Monoclinic Mo3Se4Te2 from first principles

This crystal was modelled from Mo3S4Te2 (Cm; itself made from MoS2 by substitution) by replacing S by Se.

r2SCAN+rVV10: meta-GGA DFT (our DFT code), gave the structure
HSE06: hybrid DFT (our DFT code), at the r2SCAN+rVV10 geometry
rVV10: plane-wave DFT (our DFT code), relaxed for itself

Computing times, on virtual CPUs of a shared AMD EPYC server
Method | k-points | One run
r2SCAN+rVV10 (our DFT code) | 8×8×8 | 3.2 min on 2 CPUs
rVV10 (our DFT code) | 8×8×8 | 3.5 min on 2 CPUs
GLLB-SC (GPAW) | 8×8×8 | not given
HSE06 (our DFT code) | 4×4×4 | 2 min on 2 CPUs
One run is the wall time to compute the 9-atom cell from scratch, at fixed geometry with those k-points, plus any analysis of its bands, orbitals and charges, which differs between methods.

Spin-orbit coupling is left out of the properties listed below, though the crystal holds Te.

The crystal is monoclinic (Cm). Its primitive cell in extended XYZ format, in Å:
9
Lattice="0 -3.3861 0 -6.8229 1.6931 0.0005 -1.2041 1.6931 -8.6989" pbc="T T T"
Se -6.209 0 -6.973
Se -2.649 1.693 -6.535
Se -2.174 0 -3.638
Se -1.777 -1.693 -0.733
Mo -1.262 1.693 -8.657
Mo -0.887 0 -5.824
Mo -0.442 -1.693 -2.892
Te -5.573 1.693 -4.16
Te -5.156 0 -1.176

Property | r2SCAN+rVV10 | HSE06 | rVV10
Band gap (eV) | 0.92 | 1.28 | 0.72
Formation energy (eV/atom) | −0.588 | n/a | −0.440
Volume per atom (Å³) | 22.33 | n/a | 23.05
Bulk modulus (GPa) | 45 | n/a | 46
Harmonic-mean hole mass (m_e) | 1.07 | n/a | 1.11
Shear modulus (GPa) | 31 | n/a | 28

In r2SCAN+rVV10 the gap is indirect; the valence edge is mainly Mo d; the conduction edge is mainly Mo d. VdW-DF2 in the program VASP disagrees on the volume per atom, giving 25.44 Å³. The hybrid DD-r2SCANH in our DFT code has no result, as it needs a permittivity, and no sound one was reached.

At 0 K, rVV10 finds no imaginary vibration at the zone centre.